Relaxed structures: Pb2ZrHfO6

In Pb2ZrHfO6, every Pb atom was replaced by Ca, Ge, Sn or Ba. Each began in the structure of Pb2ZrHfO6, and the atoms and the lattice relaxed within its symmetry.

Ba2ZrHfO6 (P4/mmm), relaxed in PBE:
{"group": "P4/mmm", "cell": {"a": 4.217, "c": 8.434}, "sites": [["Ba", "2g", 0, 0, 0.2495], ["Hf", "1c", 0.5, 0.5, 0], ["O", "2e", 0, 0.5, 0.5], ["O", "2f", 0, 0.5, 0], ["O", "2h", 0.5, 0.5, 0.249], ["Zr", "1d", 0.5, 0.5, 0.5]]}

Ba2ZrHfO6 (P4/mmm), held on the lattice of Pb2ZrHfO6, relaxed in PBE:
{"group": "P4/mmm", "cell": {"a": 4.176, "c": 8.353}, "sites": [["Ba", "2g", 0, 0, 0.2496], ["Hf", "1c", 0.5, 0.5, 0], ["O", "2e", 0, 0.5, 0.5], ["O", "2f", 0, 0.5, 0], ["O", "2h", 0.5, 0.5, 0.2491], ["Zr", "1d", 0.5, 0.5, 0.5]]}
